Relaxed structures: PbB2SiO6

In PbB2SiO6, every Si atom was replaced by Ge or Sn. Each began in the structure of PbB2SiO6, and the atoms and the lattice relaxed within its symmetry.

PbB2GeO6 (R-3), relaxed in PBE (VASP):
{"group": "R-3", "cell": {"a": 4.85, "c": 16.839}, "sites": [["B", "6c", 0, 0, 0.2717], ["Ge", "3a", 0, 0, 0], ["O", "18f", 0.0218, 0.4175, 0.3998], ["Pb", "3b", 0, 0, 0.5]]}

PbB2SnO6 (R-3), relaxed in PBE (VASP):
{"group": "R-3", "cell": {"a": 5.027, "c": 17.214}, "sites": [["B", "6c", 0, 0, 0.2655], ["O", "18f", 0.0371, 0.6197, 0.4043], ["Pb", "3b", 0, 0, 0.5], ["Sn", "3a", 0, 0, 0]]}

PbB2GeO6 (R-3), held on the lattice of PbB2SiO6, relaxed in PBE (VASP):
{"group": "R-3", "cell": {"a": 4.744, "c": 16.497}, "sites": [["B", "6c", 0, 0, 0.2708], ["Ge", "3a", 0, 0, 0], ["O", "18f", 0.0196, 0.6089, 0.4007], ["Pb", "3b", 0, 0, 0.5]]}
